Relaxed structures: YInGa6N8

In YInGa6N8, every In atom was replaced by Al or Sc. Each began in the structure of YInGa6N8, and the atoms and the lattice relaxed within its symmetry.

YInGa6N8 (C2/m), unstable to distortion according to a learned potential, relaxed in r2SCAN:
{"group": "C2/m", "cell": {"a": 9.586, "b": 4.517, "c": 8.876, "beta": 117.52}, "sites": [["Ga", "4i", 0.0009, 0.5, 0.2457], ["Ga", "4i", 0.2486, 0.5, 0.1213], ["Ga", "4i", 0.2491, 0.5, 0.6298], ["In", "2a", 0, 0, 0], ["N", "2b", 0, 0.5, 0], ["N", "2d", 0, 0.5, 0.5], ["N", "4i", 0.0028, 0, 0.2437], ["N", "4i", 0.231, 0.5, 0.3619], ["N", "4i", 0.2326, 0.5, 0.8685], ["Y", "2c", 0, 0, 0.5]]}

YInGa6N8 (C2/m), unstable to distortion according to a learned potential, relaxed in PBEsol:
{"group": "C2/m", "cell": {"a": 9.593, "b": 4.507, "c": 8.849, "beta": 117.44}, "sites": [["Ga", "4i", 0.001, 0.5, 0.2466], ["Ga", "4i", 0.2487, 0.5, 0.1215], ["Ga", "4i", 0.249, 0.5, 0.6287], ["In", "2a", 0, 0, 0], ["N", "2b", 0, 0.5, 0], ["N", "2d", 0, 0.5, 0.5], ["N", "4i", 0.0025, 0, 0.244], ["N", "4i", 0.2316, 0.5, 0.3633], ["N", "4i", 0.2324, 0.5, 0.8679], ["Y", "2c", 0, 0, 0.5]]}

YInGa6N8 (C2/m), unstable to distortion according to a learned potential, relaxed in r2SCAN+D3(BJ)-ATM:
{"group": "C2/m", "cell": {"a": 9.57, "b": 4.502, "c": 8.851, "beta": 117.49}, "sites": [["Ga", "4i", 0.0008, 0.5, 0.2459], ["Ga", "4i", 0.2486, 0.5, 0.1214], ["Ga", "4i", 0.2492, 0.5, 0.6294], ["In", "2a", 0, 0, 0], ["N", "2b", 0, 0.5, 0], ["N", "2d", 0, 0.5, 0.5], ["N", "4i", 0.0025, 0, 0.2437], ["N", "4i", 0.2311, 0.5, 0.3623], ["N", "4i", 0.2327, 0.5, 0.8683], ["Y", "2c", 0, 0, 0.5]]}

YAlGa6N8 (C2/m), unstable to distortion according to a learned potential, relaxed in PBEsol:
{"group": "C2/m", "cell": {"a": 9.442, "b": 4.437, "c": 8.558, "beta": 116.83}, "sites": [["Al", "2a", 0, 0, 0], ["Ga", "4i", 0.0036, 0.5, 0.7594], ["Ga", "4i", 0.2466, 0.5, 0.1193], ["Ga", "4i", 0.2474, 0, 0.3685], ["N", "2b", 0, 0.5, 0], ["N", "2d", 0, 0.5, 0.5], ["N", "4i", 0.003, 0, 0.7733], ["N", "4i", 0.2311, 0.5, 0.3656], ["N", "4i", 0.2497, 0, 0.1251], ["Y", "2c", 0, 0, 0.5]]}

YScGa6N8 (C2/m), unstable to distortion according to a learned potential, relaxed in PBEsol:
{"group": "C2/m", "cell": {"a": 9.473, "b": 4.481, "c": 8.921, "beta": 117.99}, "sites": [["Ga", "4i", 0.0025, 0.5, 0.7572], ["Ga", "4i", 0.2487, 0, 0.3702], ["Ga", "4i", 0.2488, 0.5, 0.1222], ["N", "2b", 0, 0.5, 0], ["N", "2d", 0, 0.5, 0.5], ["N", "4i", 0.0009, 0, 0.7594], ["N", "4i", 0.2298, 0.5, 0.3628], ["N", "4i", 0.2387, 0.5, 0.8703], ["Sc", "2a", 0, 0, 0], ["Y", "2c", 0, 0, 0.5]]}

YScGa6N8 (C2/m), unstable to distortion according to a learned potential, relaxed in r2SCAN+D3(BJ)-ATM:
{"group": "C2/m", "cell": {"a": 9.466, "b": 4.478, "c": 8.913, "beta": 117.96}, "sites": [["Ga", "4i", 0.0023, 0.5, 0.7573], ["Ga", "4i", 0.2488, 0, 0.3694], ["Ga", "4i", 0.2488, 0.5, 0.1221], ["N", "2b", 0, 0.5, 0], ["N", "2d", 0, 0.5, 0.5], ["N", "4i", 0.0007, 0, 0.7595], ["N", "4i", 0.2295, 0.5, 0.362], ["N", "4i", 0.2383, 0.5, 0.8702], ["Sc", "2a", 0, 0, 0], ["Y", "2c", 0, 0, 0.5]]}
